Relaxed structures: ScTe

In ScTe, one Sc atom in 16 was replaced by In or Bi. All runs used one cell of 32 atoms, in which the atoms and the lattice relaxed.

In substituting for Sc in ScTe (P63/mmc), 1 in 16, relaxed in r2SCAN:
{"group": "P3m1", "cell": {"a": 8.323, "c": 13.855}, "sites": [["In", "1a", 0, 0, 0.6299], ["Sc", "1a", 0, 0, 0.8832], ["Sc", "1c", "2/3", "1/3", 0.1192], ["Sc", "1c", "2/3", "1/3", 0.3697], ["Sc", "3d", 0.0097, 0.5048, 0.8836], ["Sc", "3d", 0.1605, 0.321, 0.1195], ["Sc", "3d", 0.175, 0.3501, 0.3774], ["Sc", "3d", 0.503, 0.006, 0.6186], ["Te", "1a", 0, 0, 0.2534], ["Te", "1b", "1/3", "2/3", 0.0093], ["Te", "1b", "1/3", "2/3", 0.5057], ["Te", "1c", "2/3", "1/3", 0.7527], ["Te", "3d", 0.0016, 0.5008, 0.2461], ["Te", "3d", 0.1737, 0.3474, 0.7556], ["Te", "3d", 0.3354, 0.1677, 0.9988], ["Te", "3d", 0.3377, 0.1688, 0.4928]]}

In substituting for Sc in ScTe (P63/mmc), 1 in 16, relaxed in PBEsol:
{"group": "P3m1", "cell": {"a": 8.18, "c": 13.736}, "sites": [["In", "1a", 0, 0, 0.633], ["Sc", "1a", 0, 0, 0.882], ["Sc", "1c", "2/3", "1/3", 0.118], ["Sc", "1c", "2/3", "1/3", 0.3727], ["Sc", "3d", 0.013, 0.5065, 0.8844], ["Sc", "3d", 0.1588, 0.3175, 0.1189], ["Sc", "3d", 0.1768, 0.3536, 0.3776], ["Sc", "3d", 0.5071, 0.0143, 0.6171], ["Te", "1a", 0, 0, 0.2551], ["Te", "1b", "1/3", "2/3", 0.0121], ["Te", "1b", "1/3", "2/3", 0.5092], ["Te", "1c", "2/3", "1/3", 0.7552], ["Te", "3d", 0.0003, 0.5002, 0.2454], ["Te", "3d", 0.1749, 0.3497, 0.7542], ["Te", "3d", 0.3313, 0.1657, 0.4924], ["Te", "3d", 0.3358, 0.1679, 0.9976]]}

In substituting for Sc in ScTe (P63/mmc), 1 in 16, relaxed in HSE06:
{"group": "P3m1", "cell": {"a": 8.263, "c": 13.852}, "sites": [["In", "1a", 0, 0, 0.6262], ["Sc", "1a", 0, 0, 0.8859], ["Sc", "1c", "2/3", "1/3", 0.12], ["Sc", "1c", "2/3", "1/3", 0.3669], ["Sc", "3d", 0.022, 0.511, 0.8837], ["Sc", "3d", 0.1544, 0.3088, 0.1195], ["Sc", "3d", 0.1833, 0.3666, 0.379], ["Sc", "3d", 0.508, 0.016, 0.6184], ["Te", "1a", 0, 0, 0.259], ["Te", "1b", "1/3", "2/3", 0.0173], ["Te", "1b", "1/3", "2/3", 0.5161], ["Te", "1c", "2/3", "1/3", 0.7569], ["Te", "3d", 0.0031, 0.5016, 0.2439], ["Te", "3d", 0.1723, 0.3447, 0.7545], ["Te", "3d", 0.3383, 0.1692, 0.4886], ["Te", "3d", 0.3399, 0.17, 0.9962]]}

Bi substituting for Sc in ScTe (P63/mmc), 1 in 16, relaxed in r2SCAN:
{"group": "P3m1", "cell": {"a": 8.336, "c": 13.905}, "sites": [["Bi", "1a", 0, 0, 0.6623], ["Sc", "1a", 0, 0, 0.8747], ["Sc", "1c", "2/3", "1/3", 0.1187], ["Sc", "1c", "2/3", "1/3", 0.37], ["Sc", "3d", 0.169, 0.338, 0.1201], ["Sc", "3d", 0.1707, 0.3413, 0.3753], ["Sc", "3d", 0.502, 0.0041, 0.6148], ["Sc", "3d", 0.5027, 0.0053, 0.886], ["Te", "1a", 0, 0, 0.2481], ["Te", "1b", "1/3", "2/3", 0.0013], ["Te", "1b", "1/3", "2/3", 0.4989], ["Te", "1c", "2/3", "1/3", 0.749], ["Te", "3d", 0.0004, 0.5002, 0.2465], ["Te", "3d", 0.1855, 0.3711, 0.7572], ["Te", "3d", 0.328, 0.164, 0.0017], ["Te", "3d", 0.3355, 0.1678, 0.4907]]}

Bi substituting for Sc in ScTe (P63/mmc), 1 in 16, relaxed in PBEsol:
{"group": "P3m1", "cell": {"a": 8.163, "c": 13.845}, "sites": [["Bi", "1a", 0, 0, 0.6577], ["Sc", "1a", 0, 0, 0.8773], ["Sc", "1c", "2/3", "1/3", 0.1162], ["Sc", "1c", "2/3", "1/3", 0.3735], ["Sc", "3d", 0.17, 0.3401, 0.3746], ["Sc", "3d", 0.1714, 0.3428, 0.1194], ["Sc", "3d", 0.5026, 0.0051, 0.6143], ["Sc", "3d", 0.5072, 0.0143, 0.8866], ["Te", "1a", 0, 0, 0.2465], ["Te", "1b", "1/3", "2/3", 0.4987], ["Te", "1b", "1/3", "2/3", 0.9964], ["Te", "1c", "2/3", "1/3", 0.7478], ["Te", "3d", 0.1848, 0.3697, 0.7583], ["Te", "3d", 0.3258, 0.1629, 0.0035], ["Te", "3d", 0.3304, 0.1652, 0.4916], ["Te", "3d", 0.5009, 0.0017, 0.2469]]}

Bi substituting for Sc in ScTe (P63/mmc), 1 in 16, relaxed in HSE06:
{"group": "P3m1", "cell": {"a": 8.257, "c": 13.939}, "sites": [["Bi", "1a", 0, 0, 0.6615], ["Sc", "1a", 0, 0, 0.8716], ["Sc", "1c", "2/3", "1/3", 0.1186], ["Sc", "1c", "2/3", "1/3", 0.3696], ["Sc", "3d", 0.1702, 0.3404, 0.1202], ["Sc", "3d", 0.1721, 0.3442, 0.3757], ["Sc", "3d", 0.5031, 0.0063, 0.6144], ["Sc", "3d", 0.5036, 0.0072, 0.8868], ["Te", "1a", 0, 0, 0.2483], ["Te", "1b", "1/3", "2/3", 0.0001], ["Te", "1b", "1/3", "2/3", 0.5008], ["Te", "1c", "2/3", "1/3", 0.7493], ["Te", "3d", 0.0004, 0.5002, 0.2465], ["Te", "3d", 0.1858, 0.3717, 0.7577], ["Te", "3d", 0.3257, 0.1629, 0.0023], ["Te", "3d", 0.3345, 0.1673, 0.4899]]}
